Relaxed structures: GaAs

One point defect at a time was put into strained GaAs: Ga vacancy; Ga-on-As antisite; As interstitial. The perfect cell has 32 atoms. Its lattice was held, and the atoms relaxed.

GaAs (I-4m2), under -2% of biaxial strain in the (001) plane, relaxed in PBE (GPAW):
{"group": "I-4m2", "cell": {"a": 3.997, "c": 5.868}, "sites": [["As", "2d", 0, 0.5, 0.75], ["Ga", "2a", 0, 0, 0]]}

A neutral Ga vacancy in GaAs (I-4m2), under -2% of biaxial strain in the (001) plane, 32-atom cell, spin-polarized, relaxed in PBE (GPAW):
{"group": "I-42m", "cell": {"a": 11.305, "c": 11.736}, "sites": [["As", "8i", 0.1067, 0.1067, 0.1176], ["As", "8i", 0.1289, 0.1289, 0.6231], ["As", "16j", 0.1238, 0.3722, 0.8741], ["Ga", "2b", 0, 0, 0.5], ["Ga", "4c", 0, 0.5, 0], ["Ga", "8i", 0.2404, 0.2404, 0.0023], ["Ga", "16j", 0.004, 0.2452, 0.2492]]}

A neutral Ga-on-As antisite in GaAs (I-4m2), under -2% of biaxial strain in the (001) plane, 32-atom cell, spin-polarized, relaxed in PBE (GPAW):
{"group": "I-42m", "cell": {"a": 11.305, "c": 11.736}, "sites": [["As", "2b", 0, 0, 0.5], ["As", "4c", 0, 0.5, 0], ["As", "8i", 0.2471, 0.2471, 0.9991], ["As", "16j", 0.0003, 0.2513, 0.7473], ["Ga", "2a", 0, 0, 0], ["Ga", "8i", 0.1215, 0.1215, 0.8705], ["Ga", "8i", 0.1261, 0.1261, 0.3759], ["Ga", "16j", 0.1236, 0.3734, 0.1239]]}

A neutral As interstitial in GaAs (I-4m2), under -2% of biaxial strain in the (001) plane, 32-atom cell, relaxed in PBE (GPAW):
33
Lattice="0 7.9939 -5.8678 -7.9939 0 5.8678 7.9939 0 5.8678" pbc="T T T"
Ga 2.056 6.032 -2.8
Ga -2.013 6.111 -2.713
As 0.042 1.943 -1.371
As -4.061 6.045 -1.399
As 0.042 6.051 -1.371
Ga 0.013 3.997 0.023
Ga -7.946 7.902 0.049
Ga 3.957 7.95 0.007
As 2.116 3.997 1.335
As -2.008 3.997 1.442
As 5.973 7.843 1.393
As -5.961 7.945 1.502
As -5.81 3.997 1.68
As 5.765 3.997 1.961
Ga -2.013 1.865 2.75
Ga 2.123 2.026 2.796
Ga 2.123 5.967 2.796
Ga -2.013 6.129 2.75
Ga -5.937 1.961 3.068
Ga 5.981 1.883 3.155
As 0.069 1.818 4.103
As 0.069 6.176 4.103
As -3.888 1.978 4.393
As -3.888 6.015 4.393
As 3.933 1.949 4.468
As -0.92 3.997 4.615
Ga -3.759 3.997 5.829
Ga 4.011 3.997 5.829
Ga -4.037 0.044 5.875
Ga 0.048 0.092 5.916
Ga -0.067 3.997 6.809
As -2.02 0.151 7.26
As 2.033 0.049 7.37
